Relaxed structures: Al5P2As2Sb

In Al5P2As2Sb, one P atom in 6 (site 1 of 2) was replaced by Si, Ge or Sn. All runs used one cell of 30 atoms, in which the atoms and the lattice relaxed.

Si substituting for P (site 1 of 2) in Al5P2As2Sb (Imm2), 1 in 6, spin-polarized, relaxed in r2SCAN (VASP):
30
Lattice="4.0011 4.01 0 8.0011 -4.0088 0 -2.0006 -2.005 -14.4911" pbc="T T T"
P 2.016 -2.028 -14.259
P 5.985 -1.98 -14.259
Si 2.001 2.005 -14.275
Al 0.001 -2.004 -12.907
Al 4.001 -2.004 -12.913
Al 8 -2.005 -12.907
P 3.985 -3.999 -11.572
P 0 0 -11.562
P 4.016 -0.009 -11.572
Al 5.999 -4.016 -10.267
Al 2.003 0.007 -10.267
Al 6.001 0.001 -10.247
As 1.996 -1.998 -8.825
As 6.006 -2.011 -8.825
As 2.001 2.005 -8.828
Al 4.001 -2.004 -7.421
Al 8.007 -2.008 -7.418
Al 3.996 2.009 -7.418
As 0 0 -5.976
As 3.993 0.002 -5.977
As 8.01 -0.001 -5.977
Al 1.992 -0.007 -4.554
Al 6.001 0.001 -4.577
Al 10.01 0.008 -4.554
Sb 2.001 2.005 -2.852
Sb 6.003 -1.984 -2.834
Sb 5.999 1.985 -2.834
Al 4.001 -2.004 -1.072
Al 8.012 -1.974 -1.076
Al 3.991 1.975 -1.076

Si substituting for P (site 1 of 2) in Al5P2As2Sb (Imm2), 1 in 6, spin-polarized, relaxed in PBEsol (VASP):
30
Lattice="3.9977 4.0087 0 7.9938 -4.0071 0 -1.9988 -2.0043 -14.4893" pbc="T T T"
P 2.012 -2.028 -14.254
P 5.981 -1.979 -14.254
Si 1.999 2.004 -14.272
Al 0.003 -2.004 -12.906
Al 3.997 -2.004 -12.914
Al 7.991 -2.003 -12.906
P 3.98 -3.998 -11.577
P 0 0 -11.568
P 4.014 -0.009 -11.577
Al 5.992 -4.016 -10.274
Al 2.002 0.009 -10.274
Al 5.996 0.001 -10.25
As 1.993 -1.995 -8.829
As 6.001 -2.012 -8.829
As 1.999 2.004 -8.833
Al 3.997 -2.004 -7.42
Al 8 -2.008 -7.416
Al 3.991 2.009 -7.416
As 0 0 -5.972
As 3.987 0.002 -5.974
As 8.004 0 -5.974
Al 5.996 0.001 -4.571
Al 1.99 -0.01 -4.544
Al 10.002 0.011 -4.544
Sb 6 -1.98 -2.827
Sb 1.999 2.004 -2.848
Sb 5.992 1.982 -2.827
Al 3.997 -2.004 -1.071
Al 8.007 -1.97 -1.074
Al 3.985 1.972 -1.074

Ge substituting for P (site 1 of 2) in Al5P2As2Sb (Imm2), 1 in 6, spin-polarized, relaxed in r2SCAN (VASP):
30
Lattice="4.0037 4.0118 0 8.0061 -4.0105 0 -2.0019 -2.0059 -14.4963" pbc="T T T"
P 2.019 -2.03 -14.264
P 5.987 -1.98 -14.264
Ge 2.002 2.006 -14.279
Al 0.013 -2.005 -12.903
Al 4.003 -2.005 -12.917
Al 7.994 -2.005 -12.903
P 3.985 -4 -11.573
P 0 0 -11.561
P 4.021 -0.011 -11.573
Al 6.001 -4.019 -10.268
Al 2.005 0.009 -10.268
Al 6.005 0.001 -10.247
As 1.997 -1.998 -8.826
As 6.01 -2.012 -8.826
As 2.002 2.006 -8.83
Al 4.003 -2.005 -7.423
Al 8.012 -2.009 -7.42
Al 3.998 2.011 -7.42
As 0 0 -5.979
As 3.995 0.002 -5.981
As 8.015 -0.001 -5.981
Al 1.993 -0.008 -4.558
Al 6.005 0.001 -4.582
Al 10.017 0.01 -4.558
Sb 2.002 2.006 -2.859
Sb 6.004 -1.983 -2.838
Sb 6.005 1.984 -2.838
Al 4.003 -2.005 -1.074
Al 8.017 -1.965 -1.087
Al 3.993 1.967 -1.087

Ge substituting for P (site 1 of 2) in Al5P2As2Sb (Imm2), 1 in 6, spin-polarized, relaxed in PBEsol (VASP):
30
Lattice="4.0005 4.0102 0 7.9992 -4.0085 0 -2.0002 -2.0051 -14.4963" pbc="T T T"
P 2.016 -2.03 -14.261
P 5.983 -1.979 -14.261
Ge 2 2.005 -14.277
Al 0.015 -2.005 -12.903
Al 4 -2.004 -12.92
Al 7.984 -2.004 -12.903
P 3.98 -3.998 -11.579
P 0 0 -11.568
P 4.019 -0.011 -11.579
Al 5.995 -4.019 -10.277
Al 2.005 0.01 -10.277
Al 6 0.001 -10.251
As 1.994 -1.995 -8.831
As 6.005 -2.013 -8.831
As 2 2.005 -8.835
Al 4 -2.004 -7.424
Al 8.006 -2.009 -7.42
Al 3.994 2.011 -7.42
As 0 0 -5.976
As 3.989 0.002 -5.979
As 8.01 -0.001 -5.979
Al 6 0.001 -4.578
Al 1.99 -0.011 -4.549
Al 10.009 0.013 -4.549
Sb 2 2.005 -2.856
Sb 6.001 -1.979 -2.832
Sb 5.999 1.981 -2.832
Al 4 -2.004 -1.072
Al 8.012 -1.961 -1.085
Al 3.987 1.963 -1.085

Sn substituting for P (site 1 of 2) in Al5P2As2Sb (Imm2), 1 in 6, spin-polarized, relaxed in r2SCAN (VASP):
30
Lattice="4.045 4.0549 0 8.0861 -4.0511 0 -2.0225 -2.0274 -14.4389" pbc="T T T"
Sn 2.023 2.027 -14.277
P 2.069 -2.085 -14.202
P 6.017 -1.966 -14.202
Al 4.043 -2.026 -12.855
Al 0.116 -2.029 -12.791
Al 7.97 -2.022 -12.791
P 4.016 -4.031 -11.498
P 0 0 -11.473
P 4.07 -0.02 -11.498
Al 6.055 -4.071 -10.2
Al 2.032 0.02 -10.2
Al 6.066 0.002 -10.17
As 2.014 -2.013 -8.777
As 6.072 -2.038 -8.777
As 2.023 2.027 -8.777
Al 4.043 -2.026 -7.38
Al 8.094 -2.029 -7.379
Al 4.037 2.033 -7.379
As 0 0 -5.962
As 4.029 0.005 -5.956
As 8.102 -0.001 -5.956
Al 6.066 0.002 -4.575
Al 2.001 -0.02 -4.541
Al 10.13 0.024 -4.541
Sb 6.041 -1.992 -2.852
Sb 2.023 2.027 -2.895
Sb 6.09 1.996 -2.852
Al 8.094 -1.834 -1.197
Al 4.038 1.837 -1.197
Al 4.043 -2.026 -1.091

Sn substituting for P (site 1 of 2) in Al5P2As2Sb (Imm2), 1 in 6, spin-polarized, relaxed in PBEsol (VASP):
30
Lattice="4.0402 4.0517 0 8.0682 -4.0396 0 -2.0201 -2.0258 -14.4543" pbc="T T T"
Sn 2.02 2.026 -14.295
P 2.059 -2.078 -14.212
P 6.009 -1.962 -14.212
Al 4.034 -2.02 -12.87
Al 0.107 -2.025 -12.801
Al 7.961 -2.015 -12.801
P 4.004 -4.021 -11.515
P 0 0 -11.487
P 4.064 -0.019 -11.515
Al 6.038 -4.061 -10.219
Al 2.03 0.022 -10.219
Al 6.054 0.006 -10.185
As 2.008 -2.007 -8.791
As 6.06 -2.032 -8.791
As 2.02 2.026 -8.792
Al 4.034 -2.02 -7.39
Al 8.079 -2.021 -7.389
Al 4.029 2.033 -7.389
As 0 0 -5.97
As 4.019 0.008 -5.961
As 8.089 0.004 -5.961
Al 6.054 0.006 -4.577
Al 1.995 -0.023 -4.542
Al 10.114 0.036 -4.542
Sb 2.02 2.026 -2.902
Sb 6.026 -1.982 -2.847
Sb 6.082 1.995 -2.847
Al 8.083 -1.826 -1.197
Al 4.025 1.838 -1.197
Al 4.034 -2.02 -1.082
